Relaxed structures: RbKCuAs

In RbKCuAs, every Cu atom was replaced by Li, Ag or Au. Each began in the structure of RbKCuAs, and the atoms and the lattice relaxed within its symmetry.

RbKCuAs (P21/m), relaxed in PBEsol (GPAW):
{"group": "P2_1/m", "cell": {"a": 6.114, "b": 5.882, "c": 6.65, "beta": 107.25}, "sites": [["As", "2e", 0.2183, 0.75, 0.2512], ["Cu", "2a", 0, 0, 0], ["K", "2e", 0.1936, 0.25, 0.4987], ["Rb", "2e", 0.4565, 0.75, 0.8244]]}

RbKLiAs (P21/m), relaxed in HSE06 (VASP):
{"group": "P2_1/m", "cell": {"a": 6.383, "b": 6.082, "c": 6.829, "beta": 103.75}, "sites": [["As", "2e", 0.2259, 0.75, 0.2497], ["K", "2e", 0.2024, 0.25, 0.5233], ["Li", "2a", 0, 0, 0], ["Rb", "2e", 0.4549, 0.75, 0.8045]]}

RbKAuAs (P21/m), relaxed in HSE06 (VASP):
{"group": "P2_1/m", "cell": {"a": 6.301, "b": 6.428, "c": 6.567, "beta": 106.69}, "sites": [["As", "2e", 0.2352, 0.75, 0.2609], ["Au", "2a", 0, 0, 0], ["K", "2e", 0.1835, 0.25, 0.5066], ["Rb", "2e", 0.4654, 0.75, 0.8273]]}

RbKAuAs (P21/m), relaxed in PBEsol (GPAW):
{"group": "P2_1/m", "cell": {"a": 6.219, "b": 6.252, "c": 6.505, "beta": 106.3}, "sites": [["As", "2e", 0.242, 0.75, 0.2679], ["Au", "2a", 0, 0, 0], ["K", "2e", 0.1815, 0.25, 0.5038], ["Rb", "2e", 0.4653, 0.75, 0.8296]]}
